Relaxed structures: CuAlTe2

Biaxial strain was applied to CuAlTe2 in the (0001) plane. Positive strain is tensile. Indices refer to the conventional cell of the ordered crystal (P3m1). The atoms and the rest of the lattice relaxed, so that the only stress is the imposed one.

CuAlTe2 (P3m1), -2% biaxial strain in the (0001) plane, relaxed in PBEsol (GPAW):
{"group": "P3m1", "cell": {"a": 4.149, "c": 7.045}, "sites": [["Al", "1a", 0, 0, 0.4735], ["Cu", "1b", "1/3", "2/3", 0.0156], ["Te", "1a", 0, 0, 0.1115], ["Te", "1b", "1/3", "2/3", 0.6477]]}

CuAlTe2 (P3m1), -3% biaxial strain in the (0001) plane, relaxed in PBEsol (GPAW):
{"group": "P3m1", "cell": {"a": 4.107, "c": 7.093}, "sites": [["Al", "1a", 0, 0, 0.4732], ["Cu", "1b", "1/3", "2/3", 0.0124], ["Te", "1a", 0, 0, 0.1138], ["Te", "1b", "1/3", "2/3", 0.6489]]}

CuAlTe2 (P3m1), -3% biaxial strain in the (0001) plane, other dimensions held, relaxed in PBEsol (GPAW):
{"group": "P3m1", "cell": {"a": 4.107, "c": 6.96}, "sites": [["Al", "1a", 0, 0, 0.4742], ["Cu", "1b", "1/3", "2/3", 0.0146], ["Te", "1a", 0, 0, 0.111], ["Te", "1b", "1/3", "2/3", 0.6485]]}
